Crystal record: LaPt5P (P4/mmm)

This crystal was modelled from LaPd5P (P4/mmm) by replacing Pd by Pt.

Method
r2SCAN: meta-GGA DFT (our DFT code), gave the structure
HSE06: hybrid DFT (our DFT code), relaxed for itself
PBEsol: plane-wave DFT (our DFT code), relaxed for itself
r2SCAN+SOC: meta-GGA DFT (our DFT code), relaxed for itself

Computing times, on virtual CPUs of a shared AMD EPYC server
Method | k-points | One run
r2SCAN (our DFT code) | 9×9×5 | 45 s on 1 CPU
r2SCAN (GPAW) | 9×9×5 | not given
PBEsol (our DFT code) | 9×9×5 | 36 s on 1 CPU
r2SCAN+SOC (our DFT code) | 9×9×5 | 83 s on 1 CPU
HSE06 (our DFT code) | 7×7×4 | 42 s on 4 CPUs
HISS+SOC (our DFT code) | 7×7×4 | 1.8 min on 12 CPUs
One run is the wall time to compute the 7-atom cell from scratch, at fixed geometry with those k-points, plus any analysis of its bands, orbitals and charges, which differs between methods.

The formation energy's elemental references include orthorhombic P. HSE06 tends to make a metal's bands too wide and its moments too large, so a GGA is often nearer to measurement. The density of states is a broadened average over interpolated bands, and can be 20% or more from the value at the Fermi level itself.

Properties
Formation energy (eV/atom): r2SCAN gives −0.707, HSE06 gives −0.812, PBEsol gives −0.665, r2SCAN+SOC gives −0.648
Volume per atom (Å³): r2SCAN gives 17.29, HSE06 gives 17.08, PBEsol gives 16.86, r2SCAN+SOC gives 17.26
Bulk modulus (GPa): HSE06 gives 185, PBEsol gives 192
Density of states at E_F (states/eV per atom): r2SCAN gives 0.36, HSE06 gives 0.34, PBEsol gives 0.36, r2SCAN+SOC gives 0.34
Shear modulus (GPa): PBEsol gives 42
Debye temperature from elasticity (K): PBEsol gives 212
Highest phonon at Γ (cm⁻¹): HSE06 gives 313, PBEsol gives 322

It has no band gap in r2SCAN. It has none in HSE06 or HISS+SOC either.

Stability
At 0 K, PBEsol finds no imaginary vibration at the zone centre, though the machine-learned potential PET-OMat-S finds it unstable, with imaginary vibration in a supercell of 28 atoms (down to 44i cm⁻¹).

Structure
Tetragonal, P4/mmm (No. 123), with a = 4.070 Å, c = 7.306 Å
P 1d (1/2, 1/2, 1/2)
Pt 1c (1/2, 1/2, 0), 4i (0, 1/2, 0.308)
La 1a (0, 0, 0)